Relaxed structures: SrCuSi3

One point defect at a time was put into SrCuSi3: Si vacancy (4-fold site); Cu vacancy; Sr vacancy. The perfect cell has 25 atoms. Its lattice was held, and the atoms relaxed.

A neutral Si vacancy (4-fold site) in SrCuSi3 (I4mm), 25-atom cell, relaxed in r2SCAN:
24
Lattice="2.1288 -6.3865 -4.9342 -6.3865 -2.1288 -4.9342 -2.1288 6.3865 -4.9342" pbc="T T T"
Si -6.429 0.004 -12.361
Si -4.211 -2.184 -12.349
Sr -4.21 -4.242 -9.933
Sr -4.276 0.015 -9.854
Si -2.156 -6.408 -8.76
Si -2.102 -2.107 -8.76
Si -6.422 2.118 -8.737
Si -2.093 2.139 -8.737
Si -2.129 -4.258 -7.435
Si -4.207 -2.162 -7.441
Si 0.043 -2.133 -7.427
Si -6.373 0.038 -7.417
Si -2.175 0.055 -7.415
Cu -4.256 -4.275 -6.269
Cu -0.001 -4.24 -6.269
Cu 0 0 -6.283
Cu -4.262 -0.147 -6.219
Cu -4.253 4.405 -6.219
Sr -2.177 2.113 -4.999
Sr -2.11 -2.144 -4.92
Si 0 0 -3.813
Si -0.014 -2.166 -2.483
Si -2.18 0.033 -2.507
Sr 0 0 -0.031

A neutral Si vacancy (4-fold site) in SrCuSi3 (I4mm), 25-atom cell, relaxed in PBEsol:
24
Lattice="2.1143 -6.3428 -4.8824 -6.3428 -2.1143 -4.8824 -2.1143 6.3428 -4.8824" pbc="T T T"
Si -4.186 -2.151 -12.216
Si -6.386 0.008 -12.229
Sr -4.186 -4.216 -9.822
Sr -4.243 0.012 -9.747
Si -2.142 -6.355 -8.688
Si -2.087 -2.102 -8.688
Si -6.348 2.107 -8.65
Si -2.109 2.122 -8.65
Si -4.19 -2.145 -7.359
Si -2.114 -4.229 -7.348
Si 0.043 -2.122 -7.347
Si -6.329 0.025 -7.336
Si -2.157 0.037 -7.334
Cu -4.229 -4.243 -6.192
Cu 0 -4.214 -6.192
Cu -4.235 -0.123 -6.167
Cu 0 0 -6.217
Cu -4.222 4.351 -6.167
Sr -2.1 -2.126 -4.865
Sr -2.156 2.102 -4.939
Si 0 0 -3.797
Si -0.014 -2.139 -2.453
Si -2.153 0.031 -2.476
Sr 0 0 -0.013

A neutral Si vacancy (4-fold site) in SrCuSi3 (I4mm), 25-atom cell, relaxed in r2SCAN+D3(BJ)-ATM:
24
Lattice="2.1181 -6.3543 -4.9125 -6.3543 -2.1181 -4.9125 -2.1181 6.3543 -4.9125" pbc="T T T"
Si -4.19 -2.171 -12.295
Si -6.398 0.005 -12.307
Sr -4.188 -4.221 -9.891
Sr -4.254 0.015 -9.81
Si -2.146 -6.375 -8.725
Si -2.09 -2.098 -8.725
Si -6.381 2.108 -8.7
Si -2.091 2.128 -8.7
Si -2.118 -4.236 -7.402
Si -4.187 -2.15 -7.408
Si 0.044 -2.123 -7.395
Si -6.341 0.036 -7.385
Si -2.165 0.053 -7.383
Cu 0 0 -6.252
Cu -4.234 -4.253 -6.236
Cu -0.002 -4.219 -6.236
Cu -4.242 -0.139 -6.192
Cu -4.23 4.375 -6.192
Sr -2.166 2.103 -4.978
Sr -2.101 -2.133 -4.898
Si 0 0 -3.801
Si -0.013 -2.154 -2.472
Si -2.167 0.032 -2.496
Sr 0 0 -0.028

A neutral Cu vacancy in SrCuSi3 (I4mm), 25-atom cell, relaxed in r2SCAN:
{"group": "I4", "cell": {"a": 9.52, "c": 9.868}, "sites": [["Cu", "8c", 0.1038, 0.6959, 0.7366], ["Si", "2a", 0, 0, 0.9675], ["Si", "4b", 0, 0.5, 0.354], ["Si", "8c", 0.0951, 0.1912, 0.3531], ["Si", "8c", 0.0982, 0.7003, 0.4899], ["Si", "8c", 0.1028, 0.2074, 0.8491], ["Sr", "2a", 0, 0, 0.6124], ["Sr", "8c", 0.0998, 0.7057, 0.1]]}

A neutral Cu vacancy in SrCuSi3 (I4mm), 25-atom cell, relaxed in PBEsol:
{"group": "I4", "cell": {"a": 9.455, "c": 9.765}, "sites": [["Cu", "8c", 0.1051, 0.6963, 0.7372], ["Si", "2a", 0, 0, 0.9749], ["Si", "4b", 0, 0.5, 0.3536], ["Si", "8c", 0.0929, 0.1869, 0.3504], ["Si", "8c", 0.0983, 0.7007, 0.4913], ["Si", "8c", 0.1016, 0.2068, 0.8499], ["Sr", "2a", 0, 0, 0.6122], ["Sr", "8c", 0.1011, 0.7033, 0.0984]]}

A neutral Cu vacancy in SrCuSi3 (I4mm), 25-atom cell, relaxed in r2SCAN+D3(BJ)-ATM:
{"group": "I4", "cell": {"a": 9.472, "c": 9.825}, "sites": [["Cu", "8c", 0.1044, 0.696, 0.7364], ["Si", "2a", 0, 0, 0.9694], ["Si", "4b", 0, 0.5, 0.354], ["Si", "8c", 0.0943, 0.1896, 0.3525], ["Si", "8c", 0.0982, 0.7004, 0.4901], ["Si", "8c", 0.1024, 0.2074, 0.8494], ["Sr", "2a", 0, 0, 0.6127], ["Sr", "8c", 0.1001, 0.7052, 0.0998]]}

A neutral Sr vacancy in SrCuSi3 (I4mm), 25-atom cell, relaxed in r2SCAN:
{"group": "I4", "cell": {"a": 9.52, "c": 9.868}, "sites": [["Cu", "2a", 0, 0, 0.8327], ["Cu", "8c", 0.1025, 0.6989, 0.3359], ["Si", "2a", 0, 0, 0.5884], ["Si", "4b", 0, 0.5, 0.4526], ["Si", "8c", 0.096, 0.1946, 0.4453], ["Si", "8c", 0.097, 0.1961, 0.9563], ["Si", "8c", 0.0996, 0.7048, 0.0907], ["Sr", "8c", 0.1001, 0.6999, 0.6998]]}

A neutral Sr vacancy in SrCuSi3 (I4mm), 25-atom cell, relaxed in PBEsol:
{"group": "I4", "cell": {"a": 9.455, "c": 9.765}, "sites": [["Cu", "2a", 0, 0, 0.832], ["Cu", "8c", 0.1028, 0.6983, 0.336], ["Si", "2a", 0, 0, 0.5887], ["Si", "4b", 0, 0.5, 0.4526], ["Si", "8c", 0.0968, 0.1965, 0.9559], ["Si", "8c", 0.0971, 0.1966, 0.4452], ["Si", "8c", 0.1002, 0.7047, 0.0923], ["Sr", "8c", 0.0997, 0.7002, 0.6987]]}

A neutral Sr vacancy in SrCuSi3 (I4mm), 25-atom cell, relaxed in r2SCAN+D3(BJ)-ATM:
{"group": "I4", "cell": {"a": 9.472, "c": 9.825}, "sites": [["Cu", "2a", 0, 0, 0.8322], ["Cu", "8c", 0.1026, 0.6989, 0.3355], ["Si", "2a", 0, 0, 0.5886], ["Si", "4b", 0, 0.5, 0.4527], ["Si", "8c", 0.0961, 0.1948, 0.4452], ["Si", "8c", 0.0969, 0.196, 0.9563], ["Si", "8c", 0.0996, 0.7049, 0.0911], ["Sr", "8c", 0.1, 0.6999, 0.6997]]}
